Relaxed structures: Al5GaN6

The amount of C in Al5GaN6 was varied, by putting it in place of one N atom (site 3 of 3) in cells of 36 and 12 atoms. In each cell the atoms and the lattice relaxed.

C substituting for N (site 3 of 3) in Al5GaN6 (P31m), 5.56% C, spin-polarized, relaxed in PBEsol (VASP):
{"group": "R3m", "cell": {"a": 9.388, "c": 15.163}, "sites": [["Al", "9b", 0.104, 0.552, 0.943], ["Al", "9b", 0.1097, 0.5549, 0.6123], ["Al", "9b", 0.1105, 0.5553, 0.2791], ["Al", "18c", 0, 0.3345, 0.1116], ["C", "3a", 0, 0, 0.317], ["Ga", "3a", 0, 0, 0.1125], ["Ga", "3a", 0, 0, 0.4453], ["Ga", "3a", 0, 0, 0.7792], ["N", "3a", 0, 0, 0.6494], ["N", "3a", 0, 0, 0.9822], ["N", "9b", 0.1039, 0.5519, 0.8176], ["N", "9b", 0.1046, 0.5523, 0.1545], ["N", "9b", 0.1057, 0.5528, 0.4864], ["N", "18c", 0.0004, 0.3348, 0.3193]]}

C substituting for N (site 3 of 3) in Al5GaN6 (P31m), 16.7% C, spin-polarized, relaxed in PBEsol (VASP):
{"group": "P31m", "cell": {"a": 5.445, "c": 5.109}, "sites": [["Al", "2b", "1/3", "2/3", 0.0002], ["Al", "3c", 0, 0.3435, 0.503], ["C", "1a", 0, 0, 0.3776], ["Ga", "1a", 0, 0, 0.9924], ["N", "2b", "1/3", "2/3", 0.3745], ["N", "3c", 0, 0.3468, 0.8739]]}
